Relaxed structures: CaY2InN

In CaY2InN, every N atom was replaced by C or O. Each began in the structure of CaY2InN, and the atoms and the lattice relaxed within its symmetry.

CaY2InN (P4/mmm), relaxed in LDA (Quantum ESPRESSO):
{"group": "P4/mmm", "cell": {"a": 4.732, "c": 4.739}, "sites": [["Ca", "1a", 0, 0, 0], ["In", "1c", 0.5, 0.5, 0], ["N", "1b", 0, 0, 0.5], ["Y", "2e", 0, 0.5, 0.5]]}

CaY2InN (P4/mmm), relaxed in rSCAN (VASP):
{"group": "P4/mmm", "cell": {"a": 4.823, "c": 4.844}, "sites": [["Ca", "1a", 0, 0, 0], ["In", "1c", 0.5, 0.5, 0], ["N", "1b", 0, 0, 0.5], ["Y", "2e", 0, 0.5, 0.5]]}

CaY2InN (P4/mmm), relaxed in OFR2 (VASP):
{"group": "P4/mmm", "cell": {"a": 4.792, "c": 4.814}, "sites": [["Ca", "1a", 0, 0, 0], ["In", "1c", 0.5, 0.5, 0], ["N", "1b", 0, 0, 0.5], ["Y", "2e", 0, 0.5, 0.5]]}

CaY2InC (P4/mmm), relaxed in PBEsol (our DFT code):
{"group": "P4/mmm", "cell": {"a": 4.86, "c": 5.001}, "sites": [["C", "1b", 0, 0, 0.5], ["Ca", "1a", 0, 0, 0], ["In", "1c", 0.5, 0.5, 0], ["Y", "2e", 0, 0.5, 0.5]]}

CaY2InC (P4/mmm), relaxed in LDA (Quantum ESPRESSO):
{"group": "P4/mmm", "cell": {"a": 4.812, "c": 4.924}, "sites": [["C", "1b", 0, 0, 0.5], ["Ca", "1a", 0, 0, 0], ["In", "1c", 0.5, 0.5, 0], ["Y", "2e", 0, 0.5, 0.5]]}

CaY2InC (P4/mmm), relaxed in rSCAN (VASP):
{"group": "P4/mmm", "cell": {"a": 4.907, "c": 5.062}, "sites": [["C", "1b", 0, 0, 0.5], ["Ca", "1a", 0, 0, 0], ["In", "1c", 0.5, 0.5, 0], ["Y", "2e", 0, 0.5, 0.5]]}

CaY2InC (P4/mmm), relaxed in OFR2 (VASP):
{"group": "P4/mmm", "cell": {"a": 4.877, "c": 5.013}, "sites": [["C", "1b", 0, 0, 0.5], ["Ca", "1a", 0, 0, 0], ["In", "1c", 0.5, 0.5, 0], ["Y", "2e", 0, 0.5, 0.5]]}

CaY2InO (P4/mmm), relaxed in PBEsol (our DFT code):
{"group": "P4/mmm", "cell": {"a": 4.735, "c": 4.744}, "sites": [["Ca", "1a", 0, 0, 0], ["In", "1c", 0.5, 0.5, 0], ["O", "1b", 0, 0, 0.5], ["Y", "2e", 0, 0.5, 0.5]]}

CaY2InO (P4/mmm), relaxed in LDA (Quantum ESPRESSO):
{"group": "P4/mmm", "cell": {"a": 4.683, "c": 4.678}, "sites": [["Ca", "1a", 0, 0, 0], ["In", "1c", 0.5, 0.5, 0], ["O", "1b", 0, 0, 0.5], ["Y", "2e", 0, 0.5, 0.5]]}

CaY2InO (P4/mmm), relaxed in rSCAN (VASP):
{"group": "P4/mmm", "cell": {"a": 4.782, "c": 4.793}, "sites": [["Ca", "1a", 0, 0, 0], ["In", "1c", 0.5, 0.5, 0], ["O", "1b", 0, 0, 0.5], ["Y", "2e", 0, 0.5, 0.5]]}

CaY2InO (P4/mmm), relaxed in OFR2 (VASP):
{"group": "P4/mmm", "cell": {"a": 4.747, "c": 4.764}, "sites": [["Ca", "1a", 0, 0, 0], ["In", "1c", 0.5, 0.5, 0], ["O", "1b", 0, 0, 0.5], ["Y", "2e", 0, 0.5, 0.5]]}

CaY2InO (P4/mmm), relaxed in HSE06 (our DFT code):
{"group": "P4/mmm", "cell": {"a": 4.783, "c": 4.798}, "sites": [["Ca", "1a", 0, 0, 0], ["In", "1c", 0.5, 0.5, 0], ["O", "1b", 0, 0, 0.5], ["Y", "2e", 0, 0.5, 0.5]]}
